Trigonal MnCoNi from first principles

MnCoNi was modelled from FeCoNi (P3m1; itself made from Fe by substitution) by replacing Fe by Mn.

How was it computed?
Structure relaxed by PBE in the program VASP. Also run on that structure: revTPSS (VASP). Relaxed separately: the machine-learned potential MACE-MPA-0.

Computing times, on virtual CPUs of a shared server
Method | k-points | One run
PBE (VASP) | 11×11×16 | 2.2 min on 2 CPUs
revTPSS (VASP) | 11×11×16 | 9.8 min on 2 CPUs
MACE-MPA-0 | n/a | under 1 s on 1 CPU
One run is the wall time to compute the 3-atom cell from scratch, at fixed geometry with those k-points, plus any analysis of its bands, orbitals and charges, which differs between methods.

The density of states is a broadened average over interpolated bands, and can be 20% or more from the value at the Fermi level itself. The formation energy's elemental references include antiferromagnetic fcc Mn. The Fermi velocity is from interpolated bands, which at times puts it 10 to 20% too low. Bulk MnCoNi was computed with parallel spins. At its relaxed geometry under PBE, one antiparallel start ends within 15 meV per magnetic atom, so the true order is left open.

Where are the atoms?
The crystal is trigonal (P3m1). Its primitive cell in extended XYZ format, in Å:
3
Lattice="3.9937 0 0 -1.9968 3.4586 0 0 0 2.4474" pbc="T T T"
Mn 0 0 0.061
Co 1.997 1.153 0.696
Ni 0 2.306 1.691

What is known of its stability?
At 0 K, MACE-MPA-0 finds almost no stiffness against one strain. In PBE it is unstable against its elements.

What does the calculation predict?
Property | Method and value
Formation energy (eV/atom) | PBE gives 0.117, MACE-MPA-0 gives 0.093
Spin moment per atom (μB) | PBE gives 1.34, revTPSS gives 1.66
Volume per atom (Å³) | PBE gives 11.27, MACE-MPA-0 gives 11.42
Density of states at E_F (states/eV per atom) | PBE gives 1.65, revTPSS gives 1.47
Mean Fermi velocity (10⁵ m/s) | PBE gives 2.0, revTPSS gives 2.1

It has no band gap in PBE, and the states at the Fermi level are mainly Mn d, Co d and Ni d.

What has been measured?
A sample of this composition has been made, with a cell that fits Fm-3m (quoted by Mu et al., 2019).